Relaxed structures: GeAs2S2Te2

In GeAs2S2Te2 at 4 GPa, every As atom was replaced by Sc or Bi. Each began in the structure of GeAs2S2Te2, and the atoms and the lattice relaxed at 4 GPa within its symmetry.

GeAs2S2Te2 (Cm), at 4 GPa, relaxed in r2SCAN (VASP) (doubtful: the result may have an error that comes from the set-up or the analysis):
{"group": "Cm", "cell": {"a": 12.728, "b": 5.443, "c": 11.054, "beta": 117.48}, "sites": [["As", "2a", 0.0162, 0.5, 0.7109], ["As", "2a", 0.0397, 0.5, 0.2595], ["As", "2a", 0.227, 0, 0.4023], ["As", "2a", 0.2386, 0, 0.8979], ["Ge", "2a", 0.0115, 0, 0.4984], ["Ge", "2a", 0.0307, 0, 0.0375], ["S", "2a", 0.0217, 0, 0.254], ["S", "2a", 0.2193, 0, 0.6004], ["S", "2a", 0.2331, 0.5, 0.3721], ["S", "2a", 0.482, 0, 0.4936], ["Te", "2a", 0.2472, 0.5, 0.8485], ["Te", "2a", 0.262, 0, 0.1443], ["Te", "2a", 0.482, 0.5, 0.7372], ["Te", "2a", 0.4891, 0, 0.9934]]}

GeAs2S2Te2 (Cm), at 4 GPa, relaxed in rev-vdW-DF2 (CP2K) (doubtful: the result may have an error that comes from the set-up or the analysis):
{"group": "Cm", "cell": {"a": 12.488, "b": 5.498, "c": 11.082, "beta": 116.49}, "sites": [["As", "2a", 0.0085, 0.5, 0.7198], ["As", "2a", 0.0395, 0.5, 0.2667], ["As", "2a", 0.2393, 0, 0.4024], ["As", "2a", 0.2409, 0, 0.8935], ["Ge", "2a", 0.0135, 0, 0.4986], ["Ge", "2a", 0.024, 0, 0.0386], ["S", "2a", 0.0142, 0, 0.2569], ["S", "2a", 0.2287, 0, 0.6045], ["S", "2a", 0.241, 0.5, 0.3692], ["S", "2a", 0.4762, 0, 0.4922], ["Te", "2a", 0.2432, 0.5, 0.8326], ["Te", "2a", 0.2617, 0, 0.1415], ["Te", "2a", 0.4731, 0.5, 0.7353], ["Te", "2a", 0.4962, 0, 0.998]]}

GeSc2S2Te2 (Cm), at 4 GPa, relaxed in r2SCAN (VASP) (doubtful: the result may have an error that comes from the set-up or the analysis):
{"group": "Cm", "cell": {"a": 12.325, "b": 5.535, "c": 10.927, "beta": 116.77}, "sites": [["Ge", "2a", 0.0064, 0, 0.0321], ["Ge", "2a", 0.464, 0.5, 0.4842], ["S", "2a", 0.0206, 0, 0.2596], ["S", "2a", 0.2456, 0.5, 0.3838], ["S", "2a", 0.2596, 0, 0.6191], ["S", "2a", 0.4835, 0, 0.4917], ["Sc", "2a", 0.016, 0.5, 0.2757], ["Sc", "2a", 0.2503, 0, 0.3856], ["Sc", "2a", 0.2515, 0, 0.8452], ["Sc", "2a", 0.4872, 0, 0.726], ["Te", "2a", 0.0132, 0.5, 0.0083], ["Te", "2a", 0.2471, 0.5, 0.862], ["Te", "2a", 0.264, 0, 0.1288], ["Te", "2a", 0.4911, 0.5, 0.7478]]}

GeSc2S2Te2 (Cm), at 4 GPa, relaxed in PBEsol (VASP) (doubtful: the result may have an error that comes from the set-up or the analysis):
{"group": "Cm", "cell": {"a": 11.988, "b": 5.456, "c": 10.805, "beta": 116.45}, "sites": [["Ge", "2a", 0.0146, 0, 0.5066], ["Ge", "2a", 0.4917, 0.5, 0.9652], ["S", "2a", 0.0092, 0.5, 0.5049], ["S", "2a", 0.2486, 0, 0.6214], ["S", "2a", 0.2516, 0.5, 0.3865], ["S", "2a", 0.4814, 0.5, 0.7363], ["Sc", "2a", 0.0181, 0.5, 0.2768], ["Sc", "2a", 0.2472, 0.5, 0.6171], ["Sc", "2a", 0.257, 0.5, 0.1575], ["Sc", "2a", 0.477, 0, 0.7207], ["Te", "2a", 0.023, 0, 0.2531], ["Te", "2a", 0.2353, 0.5, 0.8743], ["Te", "2a", 0.2561, 0, 0.135], ["Te", "2a", 0.4893, 0, 0.9944]]}

GeSc2S2Te2 (Cm), at 4 GPa, relaxed in rev-vdW-DF2 (CP2K) (doubtful: the result may have an error that comes from the set-up or the analysis):
{"group": "Cm", "cell": {"a": 12.23, "b": 5.535, "c": 10.926, "beta": 116.75}, "sites": [["Ge", "2a", 0.0036, 0, 0.0326], ["Ge", "2a", 0.4765, 0.5, 0.4881], ["S", "2a", 0.0202, 0, 0.2638], ["S", "2a", 0.2466, 0.5, 0.3811], ["S", "2a", 0.2541, 0, 0.6168], ["S", "2a", 0.4871, 0, 0.4941], ["Sc", "2a", 0.0195, 0.5, 0.2784], ["Sc", "2a", 0.2493, 0, 0.8472], ["Sc", "2a", 0.2517, 0, 0.3848], ["Sc", "2a", 0.483, 0, 0.7247], ["Te", "2a", 0.014, 0.5, 0.0083], ["Te", "2a", 0.2419, 0.5, 0.8536], ["Te", "2a", 0.2665, 0, 0.1293], ["Te", "2a", 0.486, 0.5, 0.747]]}

GeBi2S2Te2 (Cm), at 4 GPa, relaxed in r2SCAN (VASP) (doubtful):
{"group": "Cm", "cell": {"a": 12.793, "b": 5.788, "c": 11.727, "beta": 115.63}, "sites": [["Bi", "2a", 0.2467, 0.5, 0.6009], ["Bi", "2a", 0.2514, 0.5, 0.1165], ["Bi", "2a", 0.4777, 0, 0.7179], ["Bi", "2a", 0.4905, 0, 0.2495], ["Ge", "2a", 0.4805, 0.5, 0.4934], ["Ge", "2a", 0.49, 0.5, 0.9615], ["S", "2a", 0.0099, 0.5, 0.5052], ["S", "2a", 0.2563, 0, 0.623], ["S", "2a", 0.2788, 0.5, 0.3944], ["S", "2a", 0.4963, 0.5, 0.7605], ["Te", "2a", 0.0321, 0, 0.2875], ["Te", "2a", 0.2457, 0, 0.1754], ["Te", "2a", 0.2552, 0.5, 0.8726], ["Te", "2a", 0.4888, 0, 0.9916]]}

GeBi2S2Te2 (Cm), at 4 GPa, relaxed in PBEsol (VASP) (doubtful: the result may have an error that comes from the set-up or the analysis):
{"group": "Cm", "cell": {"a": 12.564, "b": 5.713, "c": 11.612, "beta": 116.85}, "sites": [["Bi", "2a", 0.2448, 0.5, 0.6013], ["Bi", "2a", 0.2531, 0.5, 0.1205], ["Bi", "2a", 0.479, 0, 0.7162], ["Bi", "2a", 0.4966, 0, 0.2458], ["Ge", "2a", 0.486, 0.5, 0.4985], ["Ge", "2a", 0.4995, 0.5, 0.9655], ["S", "2a", 0.0011, 0, 0.7575], ["S", "2a", 0.0018, 0.5, 0.4981], ["S", "2a", 0.2465, 0, 0.6252], ["S", "2a", 0.2735, 0.5, 0.3898], ["Te", "2a", 0.0384, 0, 0.2905], ["Te", "2a", 0.2458, 0, 0.1856], ["Te", "2a", 0.2547, 0.5, 0.8726], ["Te", "2a", 0.4793, 0, 0.9827]]}

GeBi2S2Te2 (Cm), at 4 GPa, relaxed in rev-vdW-DF2 (CP2K) (doubtful: the result may have an error that comes from the set-up or the analysis):
{"group": "Cm", "cell": {"a": 12.798, "b": 5.818, "c": 11.893, "beta": 116.77}, "sites": [["Bi", "2a", 0.2455, 0.5, 0.601], ["Bi", "2a", 0.2493, 0.5, 0.1151], ["Bi", "2a", 0.481, 0, 0.7152], ["Bi", "2a", 0.4931, 0, 0.2418], ["Ge", "2a", 0.4842, 0.5, 0.4962], ["Ge", "2a", 0.4997, 0.5, 0.9641], ["S", "2a", 0.0037, 0, 0.76], ["S", "2a", 0.0043, 0.5, 0.4986], ["S", "2a", 0.2498, 0, 0.6289], ["S", "2a", 0.2736, 0.5, 0.3916], ["Te", "2a", 0.0369, 0, 0.2912], ["Te", "2a", 0.2479, 0, 0.1929], ["Te", "2a", 0.2544, 0.5, 0.8726], ["Te", "2a", 0.4767, 0, 0.9808]]}
